Relaxed structures: Sn6As3I2Cl

One point defect at a time was put into Sn6As3I2Cl: I vacancy; Sn-on-I antisite; I-on-As antisite (site 2 of 2). The perfect cell has 36 atoms. Its lattice was held, and the atoms relaxed.

Sn6As3I2Cl (C2/m), relaxed in PBE:
{"group": "C2/m", "cell": {"a": 7.487, "b": 12.986, "c": 7.944, "beta": 108.44}, "sites": [["As", "2a", 0, 0, 0], ["As", "4g", 0, 0.3292, 0], ["Cl", "2d", 0, 0.5, 0.5], ["I", "4h", 0, 0.1657, 0.5], ["Sn", "4i", 0.2277, 0.5, 0.201], ["Sn", "8j", 0.2385, 0.1635, 0.2034]]}

A neutral I vacancy in Sn6As3I2Cl (C2/m), 36-atom cell, relaxed in PBE:
35
Lattice="-2.1731 6.2428 -7.5342 4.3199 -5.0034 -7.5342 -8.6525 -4.9955 -7.5479" pbc="T T T"
I -2.341 -1.248 -18.81
Sn -4.32 -7.398 -16.807
Sn -2.258 -3.71 -16.551
Sn -6.444 -3.484 -16.591
Sn -8.393 -0.143 -16.586
Sn -0.033 -0.031 -16.637
Sn -4.515 -0.101 -16.364
As -6.467 -6.112 -15.285
As -0.018 -2.498 -15.073
As -2.168 1.225 -15.073
As -8.635 -2.543 -14.967
As -6.635 1.288 -14.875
As -4.337 -2.596 -14.817
Sn -2.431 -8.664 -13.568
Sn -4.349 -5.306 -13.574
Sn -2.147 -1.252 -13.509
Sn -6.596 -1.215 -13.352
I -6.432 -3.858 -11.313
Cl -8.605 -0.095 -11.313
I -4.306 0.025 -11.257
I 0.061 0.139 -11.336
Cl -2.095 -3.709 -10.9
Sn -0.158 -2.575 -9.201
Sn -4.278 -2.604 -9.063
Sn -2.118 1.288 -9
As -8.573 -5.041 -7.808
As -6.469 -1.293 -7.658
As -2.193 -1.21 -7.539
Sn 2.328 -3.648 -6.248
Sn -4.393 -0.026 -6.077
Sn -2.168 3.839 -6.06
Sn 0.057 -0.101 -6.014
Sn -2.028 -3.654 -5.877
Cl -0.077 -2.545 -4.177
I -2.206 1.238 -3.821

A neutral Sn-on-I antisite in Sn6As3I2Cl (C2/m), 36-atom cell, relaxed in PBE:
36
Lattice="-2.1731 6.2428 -7.5342 4.3199 -5.0034 -7.5342 -8.6525 -4.9955 -7.5479" pbc="T T T"
Sn -6.502 -1.258 -18.847
I -2.159 -1.272 -18.78
Sn -8.61 -0.166 -16.764
Sn -4.339 -7.423 -16.669
Sn -6.424 -3.568 -16.723
Sn -2.237 -3.747 -16.569
Sn -0.007 -0.003 -16.581
Sn -4.542 -0.075 -16.541
As -8.615 -2.575 -15.089
As -2.175 1.238 -15.073
As -4.394 -2.484 -15.03
As -6.537 1.271 -14.957
Sn -2.184 -1.26 -13.564
Sn -6.565 -1.211 -13.491
Sn -2.368 -8.724 -13.437
Sn -4.221 -5.13 -13.396
Cl -2.243 -3.798 -11.803
I -0.01 -0.031 -11.366
I -6.48 -3.776 -11.313
Cl -8.627 -0.056 -11.313
I -4.345 -0.015 -11.271
Cl -2.1 3.782 -10.809
Sn -2.167 1.283 -9.08
Sn -4.293 -2.548 -9.002
Sn -0.005 -2.51 -9.04
As 2.15 -1.211 -7.655
As -8.641 -4.936 -7.595
As -6.452 -1.327 -7.537
As -2.183 -1.227 -7.539
As -4.33 2.492 -7.539
Sn 2.319 -3.611 -6.07
Sn 0.016 -0.06 -6.075
Sn -2.161 -3.755 -6.037
Sn -4.365 0.014 -5.997
Sn -2.147 3.803 -6.043
I -2.151 1.251 -3.806

A neutral I-on-As antisite (site 2 of 2) in Sn6As3I2Cl (C2/m), 36-atom cell, relaxed in PBE:
{"group": "C2/m", "cell": {"a": 15.271, "b": 12.986, "c": 12.522, "beta": 117.73}, "sites": [["As", "4h", 0, 0.328, 0.5], ["As", "4i", 0.1631, 0.5, 0.834], ["As", "8j", 0.17, 0.1741, 0.8349], ["Cl", "2a", 0, 0, 0], ["Cl", "4i", 0.148, 0.5, 0.3451], ["I", "2c", 0, 0, 0.5], ["I", "4g", 0, 0.3317, 0], ["I", "8j", 0.1626, 0.1589, 0.33], ["Sn", "4i", 0.0406, 0, 0.7944], ["Sn", "4i", 0.1391, 0.5, 0.5798], ["Sn", "4i", 0.1893, 0.5, 0.078], ["Sn", "8j", 0.0182, 0.3383, 0.7435], ["Sn", "8j", 0.1635, 0.1844, 0.6054], ["Sn", "8j", 0.1879, 0.1598, 0.0737]]}
